Crystal record: Pt5GeSi3 (Amm2)

Pt5GeSi3 was derived from Pt5PdSi3 (Amm2; itself made from Pt2Si by substitution) by replacing Pd by Ge.

How was it computed?
Our DFT code relaxed the cell in r2SCAN, with our DFT code's soft PAW datasets, plane waves to 500 eV, Gaussian smearing of 0.1 eV. A copy was also relaxed with PBEsol (our DFT code).

Computing times, on virtual CPUs of a shared AMD EPYC server
Method | k-points | One run
r2SCAN (our DFT code) | 9×6×6 | 2.1 min on 1 CPU
r2SCAN (GPAW) | 9×6×6 | not given
PBEsol (our DFT code) | 9×6×6 | 88 s on 1 CPU
MS-B86bl (VASP) | 9×6×6 | not given
r2SCAN (our DFT code, second run) | 9×6×6 | 54 s on 1 CPU
HSE06 (our DFT code) | 9×6×6 | 66 s on 8 CPUs
One run is the wall time to compute the 9-atom cell from scratch, at fixed geometry with those k-points, plus any analysis of its bands, orbitals and charges, which differs between methods.

A machine-learned potential finds that this structure, once disturbed, distorts and gains at least 7 meV per atom. The density of states is a broadened average over interpolated bands, and can be 20% or more from the value at the Fermi level itself.

Where are the atoms?
data_Pt5GeSi3
_symmetry_space_group_name_H-M 'Amm2'
_symmetry_Int_Tables_number 38
_cell_length_a 3.579
_cell_length_b 12.924
_cell_length_c 6.084
_cell_angle_alpha 90
_cell_angle_beta 90
_cell_angle_gamma 90
loop_
_atom_site_label
_atom_site_fract_x
_atom_site_fract_y
_atom_site_fract_z
Si1 0 0.2045 0.4948
Si2 0.5 0 0.9621
Ge1 0 0 0.2928
Pt1 0.5 0 0.5802
Pt2 0.5 0.1546 0.2372
Pt3 0 0.3717 0.3505

What is known of its stability?
At 0 K, PBEsol finds it unstable, with imaginary vibration at the zone centre (down to 53i cm⁻¹).

What does the calculation predict?
Property | Method and value
Formation energy (eV/atom) | r2SCAN gives −0.309, PBEsol gives −0.364
Volume per atom (Å³) | r2SCAN gives 15.64, PBEsol gives 15.31
Density of states at E_F (states/eV per atom) | r2SCAN gives 0.33, PBEsol gives 0.34
Highest phonon at Γ (cm⁻¹) | PBEsol gives 412

It has no band gap in r2SCAN. It has none in HSE06 either. The machine-learned potential PET-OMat-S has no result, as it relaxes the crystal to another structure.